Relaxed structures: SrPtAl2

Films of SrPtAl2 with (11-20) faces were cut to different thicknesses. Each has the bulk's composition, and bare surfaces. Indices refer to the conventional cell of the ordered crystal (R-3m). The in-plane lattice was held at the bulk's, and all atoms relaxed.

SrPtAl2 (R-3m), relaxed in PBEsol:
{"group": "R-3m", "cell": {"a": 4.296, "c": 16.861}, "sites": [["Al", "6c", 0, 0, 0.1989], ["Pt", "3b", 0, 0, 0.5], ["Sr", "3a", 0, 0, 0]]}

The (11-20) surface of SrPtAl2 (R-3m), 4.3 Å film, relaxed in PBEsol:
8
Lattice="6.1436 0.0178 0 -3.0238 6.7989 0 0 0 15.1537" pbc="T T F"
Sr -1.512 3.399 6.008
Al 1.397 1.071 6.508
Al 1.723 5.745 6.508
Pt 1.56 3.408 7.204
Pt 3.072 0.009 7.949
Al 3.235 2.346 8.645
Al -0.115 4.471 8.645
Sr 0 0 9.145

The (11-20) surface of SrPtAl2 (R-3m), 4.3 Å film, relaxed in r2SCAN:
8
Lattice="6.2394 0.0502 0 -3.0351 6.8244 0 0 0 15.1537" pbc="T T F"
Sr -1.518 3.412 6.124
Al 1.56 1.154 6.404
Al 1.644 5.72 6.404
Pt 1.602 3.437 7.245
Pt 3.12 0.025 7.908
Al 3.162 2.308 8.749
Al 0.042 4.567 8.749
Sr 0 0 9.03

The (11-20) surface of SrPtAl2 (R-3m), 6.5 Å film, relaxed in PBEsol:
12
Lattice="6.1436 0.0178 0 -3.0238 6.7989 0 0 0 17.3074" pbc="T T F"
Sr -1.512 3.399 6.327
Al 1.662 2.047 6.446
Al 1.458 4.77 6.446
Pt 3.072 0.009 6.715
Sr 0 0 8.654
Al 3.154 1.464 8.654
Pt 1.56 3.408 8.654
Al -0.034 5.352 8.654
Pt 3.072 0.009 10.592
Al 1.662 2.047 10.861
Al 1.458 4.77 10.861
Sr -1.512 3.399 10.98

The (11-20) surface of SrPtAl2 (R-3m), 6.5 Å film, relaxed in r2SCAN:
12
Lattice="6.2394 0.0502 0 -3.0351 6.8244 0 0 0 17.3074" pbc="T T F"
Sr -1.518 3.412 6.28
Al 1.729 2.083 6.444
Al 1.475 4.791 6.444
Pt 3.12 0.025 6.709
Sr 0 0 8.654
Al 3.161 1.461 8.654
Pt 1.602 3.437 8.654
Al 0.044 5.413 8.654
Pt 3.12 0.025 10.598
Al 1.729 2.083 10.864
Al 1.475 4.791 10.864
Sr -1.518 3.412 11.027

The (11-20) surface of SrPtAl2 (R-3m), 8.6 Å film, relaxed in PBEsol:
16
Lattice="6.1436 0.0178 0 -3.0238 6.7989 0 0 0 19.4611" pbc="T T F"
Sr -1.512 3.399 6.279
Al 1.693 2.089 6.454
Al 1.427 4.727 6.454
Pt 3.072 0.009 6.673
Sr 0 0 8.469
Al 3.098 1.412 8.662
Pt 1.56 3.408 8.727
Al 0.022 5.405 8.662
Pt 3.072 0.009 10.734
Al 1.534 2.006 10.799
Al 1.586 4.811 10.799
Sr -1.512 3.399 10.992
Pt 1.56 3.408 12.788
Al 2.938 1.328 13.007
Al 0.181 5.489 13.007
Sr 0 0 13.183

The (11-20) surface of SrPtAl2 (R-3m), 8.6 Å film, relaxed in r2SCAN:
16
Lattice="6.2394 0.0502 0 -3.0351 6.8244 0 0 0 19.4611" pbc="T T F"
Sr -1.518 3.412 6.222
Al 1.756 2.124 6.446
Al 1.448 4.751 6.446
Pt 3.12 0.025 6.655
Sr 0 0 8.446
Al 3.108 1.413 8.652
Pt 1.602 3.437 8.728
Al 0.096 5.461 8.652
Pt 3.12 0.025 10.733
Al 1.614 2.049 10.809
Al 1.59 4.826 10.809
Sr -1.518 3.412 11.015
Pt 1.602 3.437 12.806
Al 2.966 1.338 13.015
Al 0.238 5.536 13.015
Sr 0 0 13.239

The (11-20) surface of SrPtAl2 (R-3m), 10.8 Å film, relaxed in PBEsol:
20
Lattice="6.1436 0.0178 0 -3.0238 6.7989 0 0 0 21.6148" pbc="T T F"
Sr -1.512 3.399 6.253
Al 1.703 2.079 6.418
Al 1.417 4.737 6.418
Pt 3.072 0.009 6.682
Sr 0 0 8.418
Al 3.063 1.394 8.673
Pt 1.56 3.408 8.69
Al 0.057 5.422 8.673
Pt 3.072 0.009 10.807
Al 1.558 2.049 10.807
Sr -1.512 3.399 10.807
Al 1.562 4.768 10.807
Al 3.063 1.394 12.942
Pt 1.56 3.408 12.925
Al 0.057 5.422 12.942
Sr 0 0 13.196
Pt 3.072 0.009 14.933
Al 1.703 2.079 15.197
Al 1.417 4.737 15.197
Sr -1.512 3.399 15.362

The (11-20) surface of SrPtAl2 (R-3m), 10.8 Å film, relaxed in r2SCAN:
20
Lattice="6.2394 0.0502 0 -3.0351 6.8244 0 0 0 21.6148" pbc="T T F"
Sr -1.518 3.412 6.149
Al 1.778 2.116 6.402
Al 1.426 4.758 6.402
Pt 3.12 0.025 6.662
Sr 0 0 8.368
Al 3.067 1.395 8.657
Pt 1.602 3.437 8.68
Al 0.137 5.48 8.657
Pt 3.12 0.025 10.807
Al 1.641 2.094 10.807
Sr -1.518 3.412 10.807
Al 1.563 4.78 10.807
Pt 1.602 3.437 12.934
Al 3.067 1.395 12.958
Al 0.137 5.48 12.958
Sr 0 0 13.246
Pt 3.12 0.025 14.953
Al 1.778 2.116 15.213
Al 1.426 4.758 15.213
Sr -1.518 3.412 15.466
